Relaxed structures: Y2Sc2GaN5

In Y2Sc2GaN5, one Sc atom in 6 was replaced by In or Pb. All runs used one cell of 30 atoms, in which the atoms and the lattice relaxed.

In substituting for Sc in Y2Sc2GaN5 (R-3m), 1 in 6, relaxed in r2SCAN:
30
Lattice="0 5.6858 0.0003 -4.9246 2.8429 0.0002 0 -1.8945 13.2361" pbc="T T T"
N -1.633 0.944 1.132
N -3.283 3.802 1.131
N -0.008 3.787 1.132
Sc 0 1.896 2.41
Sc -1.641 4.739 2.41
In -3.283 1.896 2.513
N -0.061 0.036 3.743
N -1.58 2.879 3.743
N -3.283 5.616 3.743
Y -1.639 0.946 5.183
Y -3.283 3.794 5.183
Y -0.003 3.789 5.183
N -3.283 1.896 6.612
N 0 1.896 6.624
N -1.641 4.739 6.624
Y -0.001 0.001 8.084
Y -1.641 2.844 8.084
Y -3.283 5.686 8.089
N -1.642 0.948 9.513
N -3.283 3.791 9.513
N 0 3.791 9.513
Sc -3.283 1.905 10.819
Sc -0.008 1.891 10.82
Sc -1.633 4.733 10.82
N 0 0 12.032
N -1.641 2.843 12.032
N -3.283 5.686 12.055
Ga -1.667 0.933 13.221
Ga -3.283 3.818 13.221
Ga -4.899 6.619 13.221

In substituting for Sc in Y2Sc2GaN5 (R-3m), 1 in 6, relaxed in PBEsol:
30
Lattice="0 5.656 0.0003 -4.8986 2.828 0.0001 0 -1.8847 13.1469" pbc="T T T"
N -1.622 0.937 1.123
N -3.266 3.784 1.123
N -0.011 3.765 1.124
Sc 0 1.886 2.396
Sc -1.633 4.714 2.396
In -3.266 1.886 2.508
N -0.07 0.041 3.721
N -1.563 2.869 3.721
N -3.266 5.576 3.722
Y -1.631 0.942 5.151
Y -3.266 3.774 5.151
Y -0.002 3.77 5.151
N -3.266 1.886 6.567
N 0 1.886 6.581
N -1.633 4.714 6.581
Y -0.001 0.001 8.031
Y -1.632 2.829 8.032
Y -3.266 5.655 8.036
N -1.634 0.943 9.449
N -3.266 3.771 9.449
N -4.898 6.599 9.449
Sc -3.266 1.895 10.744
Sc -0.008 1.881 10.745
Sc -1.625 4.709 10.746
N 0 0 11.941
N -1.633 2.828 11.941
N -3.266 5.656 11.964
Ga -1.657 0.929 13.129
Ga -3.266 3.798 13.129
Ga -4.874 6.585 13.129

In substituting for Sc in Y2Sc2GaN5 (R-3m), 1 in 6, relaxed in r2SCAN+rVV10:
30
Lattice="0 5.6725 0.0006 -4.9134 2.8363 0.0003 0 -1.8895 13.2059" pbc="T T T"
N -1.63 0.943 1.128
N -3.276 3.794 1.128
N -0.008 3.779 1.128
Sc 0 1.892 2.403
Sc -1.638 4.728 2.403
In -3.276 1.892 2.506
N -0.061 0.037 3.732
N -1.576 2.873 3.733
N -3.276 5.603 3.733
Y -1.636 0.945 5.17
Y -3.276 3.786 5.17
Y -0.002 3.781 5.17
N -3.276 1.892 6.597
N 0 1.892 6.609
N -1.638 4.728 6.61
Y -0.001 0.001 8.066
Y -1.637 2.837 8.066
Y -3.276 5.673 8.071
N -1.638 0.946 9.494
N -3.276 3.782 9.494
N 0 3.782 9.494
Sc -3.276 1.9 10.795
Sc -0.008 1.887 10.797
Sc -1.63 4.723 10.797
N 0 0 12.007
N -1.638 2.837 12.008
N -3.276 5.673 12.029
Ga -1.662 0.932 13.19
Ga -3.276 3.808 13.191
Ga -4.89 6.604 13.191

Pb substituting for Sc in Y2Sc2GaN5 (R-3m), 1 in 6, relaxed in r2SCAN:
30
Lattice="0 5.7288 0.0011 -4.9621 2.8644 0.0006 0 -1.9069 13.2997" pbc="T T T"
N -1.513 0.88 1.095
N -0.141 3.744 1.095
N -3.308 3.985 1.104
Sc -4.96 4.774 2.431
Sc -1.656 4.774 2.431
Pb -3.308 1.912 2.482
N -0.094 0.059 3.814
N -1.56 2.923 3.815
N -3.308 5.623 3.816
Y -1.654 0.958 5.241
Y -3.308 3.823 5.243
Y 0 3.822 5.242
N -3.308 1.914 6.667
N -0.002 1.912 6.68
N -1.653 4.777 6.681
Y -0.001 0.004 8.128
Y -1.653 2.868 8.129
Y -3.308 5.73 8.14
N -1.658 0.955 9.559
N -3.308 3.827 9.559
N -4.958 6.684 9.56
Sc -3.308 1.929 10.858
Sc -0.016 1.903 10.856
Sc -1.638 4.767 10.856
N 0 0.004 12.031
N -1.654 2.868 12.031
N -3.308 5.73 12.176
Ga -3.308 3.8 13.247
Ga -1.636 0.946 13.251
Ga -0.018 3.81 13.251

Pb substituting for Sc in Y2Sc2GaN5 (R-3m), 1 in 6, relaxed in PBEsol:
30
Lattice="0 5.6783 -0.0011 -4.9151 2.8392 -0.0005 0 -1.8952 13.2187" pbc="T T T"
N -1.575 0.902 1.102
N -0.063 3.741 1.102
N -3.277 3.861 1.102
Sc -0.001 1.89 2.426
Sc -1.638 4.729 2.425
Pb -3.277 1.891 2.496
N -0.103 0.059 3.762
N -1.535 2.898 3.761
N -3.277 5.556 3.76
Y -1.637 0.943 5.221
Y -3.277 3.786 5.221
Y -0.001 3.782 5.221
N -3.277 1.892 6.613
N -0.001 1.891 6.629
N -1.637 4.73 6.628
Y -0.001 -0.001 8.078
Y -1.637 2.839 8.078
Y -3.277 5.676 8.083
N -1.639 0.944 9.51
N -3.277 3.789 9.509
N -4.914 6.623 9.509
Sc -3.277 1.903 10.777
Sc -0.008 1.887 10.779
Sc -1.63 4.727 10.778
N 0 -0.001 11.991
N -1.638 2.838 11.99
N -3.277 5.679 12.056
Ga -1.646 0.945 13.159
Ga -3.277 3.793 13.162
Ga -4.907 6.623 13.158

Pb substituting for Sc in Y2Sc2GaN5 (R-3m), 1 in 6, relaxed in r2SCAN+rVV10:
30
Lattice="0 5.7133 0.0031 -4.9506 2.8567 0.0016 0 -1.8971 13.2677" pbc="T T T"
N -1.514 0.885 1.09
N -0.136 3.742 1.092
N -3.3 3.971 1.108
Sc -4.946 4.765 2.425
Sc -1.654 4.765 2.425
Pb -3.3 1.912 2.476
N -0.093 0.064 3.803
N -1.557 2.92 3.805
N -3.3 5.613 3.806
Y -1.651 0.96 5.227
Y -3.3 3.816 5.231
Y -4.95 6.673 5.23
N -3.3 1.913 6.652
N -0.002 1.911 6.665
N -1.649 4.768 6.666
Y -0.001 0.007 8.11
Y -1.649 2.864 8.111
Y -3.3 5.718 8.122
N -1.654 0.955 9.54
N -3.3 3.819 9.541
N -4.946 6.668 9.543
Sc -3.3 1.923 10.836
Sc -0.014 1.901 10.83
Sc -1.636 4.757 10.832
N 0 0.006 12.007
N -1.65 2.863 12.009
N -3.3 5.715 12.148
Ga -1.628 0.933 13.22
Ga -3.3 3.795 13.214
Ga -0.022 3.79 13.222
